Relaxed structures: MoCo3

In MoCo3, one Mo atom in 6 was replaced by Sb, Hf or Au. All runs used one cell of 24 atoms, in which the atoms and the lattice relaxed.

Sb substituting for Mo in MoCo3 (P63/mmc), 1 in 6, spin-polarized, relaxed in r2SCAN:
{"group": "R32", "cell": {"a": 8.795, "c": 12.335}, "sites": [["Co", "9d", 0, 0.5043, 0], ["Co", "9e", 0, 0.8296, 0.5], ["Co", "18f", 0.0003, 0.8279, 0.1691], ["Co", "18f", 0.0056, 0.5066, 0.3331], ["Mo", "6c", 0, 0, 0.3329], ["Mo", "9e", 0, 0.3309, 0.5], ["Sb", "3a", 0, 0, 0]]}

Sb substituting for Mo in MoCo3 (P63/mmc), 1 in 6, spin-polarized, relaxed in PBEsol:
{"group": "R32", "cell": {"a": 8.76, "c": 12.164}, "sites": [["Co", "9d", 0, 0.5051, 0], ["Co", "9e", 0, 0.8282, 0.5], ["Co", "18f", 0.0001, 0.8259, 0.1692], ["Co", "18f", 0.0056, 0.5072, 0.333], ["Mo", "6c", 0, 0, 0.3328], ["Mo", "9e", 0, 0.331, 0.5], ["Sb", "3a", 0, 0, 0]]}

Hf substituting for Mo in MoCo3 (P63/mmc), 1 in 6, spin-polarized, relaxed in r2SCAN:
{"group": "R32", "cell": {"a": 8.803, "c": 12.296}, "sites": [["Co", "9d", 0, 0.5032, 0], ["Co", "9e", 0, 0.8303, 0.5], ["Co", "18f", 0.0011, 0.8254, 0.1699], ["Co", "18f", 0.0056, 0.5075, 0.3327], ["Hf", "3a", 0, 0, 0], ["Mo", "6c", 0, 0, 0.3322], ["Mo", "9e", 0, 0.3347, 0.5]]}

Hf substituting for Mo in MoCo3 (P63/mmc), 1 in 6, spin-polarized, relaxed in PBEsol:
{"group": "R32", "cell": {"a": 8.764, "c": 12.156}, "sites": [["Co", "9d", 0, 0.5043, 0], ["Co", "9e", 0, 0.8298, 0.5], ["Co", "18f", 0.0012, 0.8242, 0.1695], ["Co", "18f", 0.0056, 0.5081, 0.3327], ["Hf", "3a", 0, 0, 0], ["Mo", "6c", 0, 0, 0.3317], ["Mo", "9e", 0, 0.3349, 0.5]]}

Au substituting for Mo in MoCo3 (P63/mmc), 1 in 6, spin-polarized, relaxed in r2SCAN:
{"group": "R32", "cell": {"a": 8.8, "c": 12.414}, "sites": [["Au", "3a", 0, 0, 0], ["Co", "9d", 0, 0.5044, 0], ["Co", "9e", 0, 0.8306, 0.5], ["Co", "18f", 0.0002, 0.8298, 0.1665], ["Co", "18f", 0.0066, 0.5081, 0.3343], ["Mo", "6c", 0, 0, 0.3366], ["Mo", "9e", 0, 0.3301, 0.5]]}

Au substituting for Mo in MoCo3 (P63/mmc), 1 in 6, spin-polarized, relaxed in PBEsol:
{"group": "R32", "cell": {"a": 8.77, "c": 12.16}, "sites": [["Au", "3a", 0, 0, 0], ["Co", "9d", 0, 0.5051, 0], ["Co", "9e", 0, 0.8291, 0.5], ["Co", "18f", 0.0006, 0.8276, 0.1685], ["Co", "18f", 0.0052, 0.5074, 0.3336], ["Mo", "6c", 0, 0, 0.334], ["Mo", "9e", 0, 0.3318, 0.5]]}

Au substituting for Mo in MoCo3 (P63/mmc), 1 in 6, spin-polarized, relaxed in HSE06 (doubtful):
{"group": "R32", "cell": {"a": 9.16, "c": 12.932}, "sites": [["Au", "3a", 0, 0, 0], ["Co", "9d", 0, 0.4865, 0], ["Co", "9e", 0, 0.8033, 0.5], ["Co", "18f", 0.0002, 0.5097, 0.6677], ["Co", "18f", 0.0147, 0.8497, 0.8226], ["Mo", "6c", 0, 0, 0.3575], ["Mo", "9e", 0, 0.322, 0.5]]}
